Relaxed structures: TaPI

In TaPI, every P atom was replaced by As or Sb. Each began in the structure of TaPI, and the atoms and the lattice relaxed within its symmetry.

TaAsI (P-6m2), unstable to distortion according to a learned potential, relaxed in r2SCAN+D3(BJ) (VASP):
{"group": "P-6m2", "cell": {"a": 3.609, "c": 25.296}, "sites": [["As", "2g", 0, 0, 0.0607], ["As", "2i", "2/3", "1/3", 0.3143], ["I", "2g", 0, 0, 0.4247], ["I", "2i", "2/3", "1/3", 0.1772], ["Ta", "1c", "1/3", "2/3", 0], ["Ta", "1d", "1/3", "2/3", 0.5], ["Ta", "2h", "1/3", "2/3", 0.2549]]}

TaAsI (P-6m2), unstable to distortion according to a learned potential, relaxed in PBE+D3(BJ) (VASP):
{"group": "P-6m2", "cell": {"a": 3.566, "c": 24.816}, "sites": [["As", "2g", 0, 0, 0.0636], ["As", "2i", "2/3", "1/3", 0.3158], ["I", "2g", 0, 0, 0.4227], ["I", "2i", "2/3", "1/3", 0.1741], ["Ta", "1c", "1/3", "2/3", 0], ["Ta", "1d", "1/3", "2/3", 0.5], ["Ta", "2h", "1/3", "2/3", 0.2533]]}

TaSbI (P-6m2), relaxed in PBE+D3(BJ) (VASP):
{"group": "P-6m2", "cell": {"a": 3.403, "c": 30.266}, "sites": [["I", "2g", 0, 0, 0.4332], ["I", "2i", "2/3", "1/3", 0.1842], ["Sb", "2g", 0, 0, 0.0702], ["Sb", "2i", "2/3", "1/3", 0.3209], ["Ta", "1c", "1/3", "2/3", 0], ["Ta", "1d", "1/3", "2/3", 0.5], ["Ta", "2h", "1/3", "2/3", 0.2501]]}

TaAsI (P-6m2), held on the lattice of TaPI, relaxed in r2SCAN+D3(BJ) (VASP):
{"group": "P-6m2", "cell": {"a": 3.635, "c": 24.309}, "sites": [["As", "2g", 0, 0, 0.0605], ["As", "2i", "2/3", "1/3", 0.3148], ["I", "2g", 0, 0, 0.4232], ["I", "2i", "2/3", "1/3", 0.1742], ["Ta", "1c", "1/3", "2/3", 0], ["Ta", "1d", "1/3", "2/3", 0.5], ["Ta", "2h", "1/3", "2/3", 0.2539]]}

TaAsI (P-6m2), held on the lattice of TaPI, relaxed in PBE+D3(BJ) (VASP):
{"group": "P-6m2", "cell": {"a": 3.578, "c": 23.704}, "sites": [["As", "2g", 0, 0, 0.0646], ["As", "2i", "2/3", "1/3", 0.3168], ["I", "2g", 0, 0, 0.4209], ["I", "2i", "2/3", "1/3", 0.1712], ["Ta", "1c", "1/3", "2/3", 0], ["Ta", "1d", "1/3", "2/3", 0.5], ["Ta", "2h", "1/3", "2/3", 0.2523]]}
